Trigonal Sc4IrCu2In from first principles

The starting structure is a calculated one from the Alexandria database (agm004798284).

Our DFT code relaxed the cell in r2SCAN, with our DFT code's soft PAW datasets, plane waves to 500 eV, Gaussian smearing of 0.1 eV. That geometry also served for the hybrid HSE06 (our DFT code). A copy was also relaxed with PBEsol (our DFT code) and the machine-learned potential PET-OMat-S.

Computing times, on virtual CPUs of a shared AMD EPYC server
Method | k-points | One run
r2SCAN (our DFT code) | 10×10×10 | 1.8 min on 1 CPU
r2SCAN (VASP) | 10×10×10 | not given
PBEsol (our DFT code) | 10×10×10 | 86 s on 1 CPU
HSE06 (our DFT code) | 10×10×10 | 54 s on 16 CPUs
PET-OMat-S | n/a | under 1 s on 1 CPU
One run is the wall time to compute the 8-atom cell from scratch, at fixed geometry with those k-points, plus any analysis of its bands, orbitals and charges, which differs between methods.

HSE06 tends to make a metal's bands too wide and its moments too large, so a GGA is often nearer to measurement. The density of states is a broadened average over interpolated bands, and can be 20% or more from the value at the Fermi level itself.

The crystal is trigonal (R-3m). Its primitive cell in extended XYZ format, in Å:
8
Lattice="-2.343 4.0582 0 2.343 4.0582 0 -2.343 -1.3527 -7.6789" pbc="T T T"
Sc 0 2.705 -5.012
Sc -2.343 4.058 -2.667
Sc -2.343 1.353 -6.88
Sc 0 5.411 -0.799
Cu 0 2.705 -2.075
Cu -2.343 4.058 -5.604
In -2.343 1.353 -3.839
Ir 0 0 0

At 0 K, PBEsol finds no imaginary vibration at the zone centre.

Property | r2SCAN | HSE06 | PBEsol | PET-OMat-S
Formation energy (eV/atom) | −0.590 | n/a | −0.531 | −0.532
Volume per atom (Å³) | 18.25 | n/a | 17.78 | 18.52
Bulk modulus (GPa) | n/a | n/a | 106 | 94
Density of states at E_F (states/eV per atom) | 0.58 | 0.50 | 0.63 | n/a
Shear modulus (GPa) | n/a | n/a | 43 | 39
Debye temperature from elasticity (K) | n/a | n/a | 313 | 299
Highest phonon at Γ (cm⁻¹) | n/a | n/a | 250 | 241

It has no band gap in r2SCAN. It has none in HSE06 either.